Computed properties of Ti2Co3Al (R-3m)

Ti2Co3Al was built from Sc2Co3Ga (R-3m) by replacing Sc by Ti, then replacing Ga by Al.

Method
VASP relaxed the cell in PBEsol, with PBE PAW potentials (Al, Ti_sv, Co), a 450 eV cutoff, Gaussian smearing of 0.1 eV. A copy was also relaxed with the machine-learned potential SevenNet-l3i5, r2SCAN (GPAW) and BEEF-vdW (VASP).

Computing times, on virtual CPUs of a shared Intel Xeon server
Method | k-points | One run
PBEsol (VASP) | 9×9×9 | not given
BEEF-vdW (VASP) | 9×9×9 | not given
r2SCAN (GPAW) | 9×9×9 | 2.4 min on 6 CPUs
RPA@r2SCAN (VASP) | n/a | not given
SevenNet-l3i5 | n/a | under 1 s on 1 CPU
One run is the wall time to compute the 6-atom cell from scratch, at fixed geometry with those k-points, plus any analysis of its bands, orbitals and charges, which differs between methods. The RPA's time for a cell covers about twenty starts of its program, on the primitive cell and several k-meshes, which count as one run.

The properties listed below are for a state with no moment on Co. BEEF-vdW is a GGA with nonlocal correlation for dispersion forces, fitted with surface chemistry in mind. The density of states is a broadened average over interpolated bands, and can be 20% or more from the value at the Fermi level itself.

Structure
Trigonal, R-3m (No. 166, hexagonal axes), with a = 4.793 Å, c = 11.217 Å
Ti 6c (0, 0, 0.3759)
Co 9d (0, 1/2, 1/2)
Al 3a (0, 0, 0)

Properties
Formation energy (eV/atom): PBEsol gives −0.426, SevenNet-l3i5 gives −0.452, r2SCAN gives −0.302, BEEF-vdW gives −0.369
Volume per atom (Å³): PBEsol gives 12.40, SevenNet-l3i5 gives 12.87, r2SCAN gives 12.63, BEEF-vdW gives 12.92
Bulk modulus (GPa): PBEsol gives 196, SevenNet-l3i5 gives 189, r2SCAN gives 199, BEEF-vdW gives 175
Density of states at E_F (states/eV per atom): PBEsol gives 0.92, r2SCAN gives 0.85, BEEF-vdW gives 0.97
Shear modulus (GPa): PBEsol gives 101, SevenNet-l3i5 gives 60, r2SCAN gives 106, BEEF-vdW gives 91
Debye temperature from elasticity (K): PBEsol gives 557, SevenNet-l3i5 gives 437, r2SCAN gives 571, BEEF-vdW gives 532
Highest phonon at Γ (cm⁻¹): PBEsol gives 524, SevenNet-l3i5 gives 508, r2SCAN gives 524, BEEF-vdW gives 506

It has no band gap in PBEsol, and the states at the Fermi level are mainly Co d and Ti d.

Stability
At 0 K, PBEsol finds no imaginary vibration at the zone centre. The RPA's numerical error is about 5 meV per atom in a crystal with a clear gap and 15 in one without, or at times three times that, so it doesn't resolve smaller differences. Its formation energies count from magnetic elements whose own energies can be 0.1 to 0.2 eV per atom off. In RPA@r2SCAN (VASP), at the PBEsol geometry and so with some strain energy, this crystal's formation energy from the elements is −0.332 eV/atom.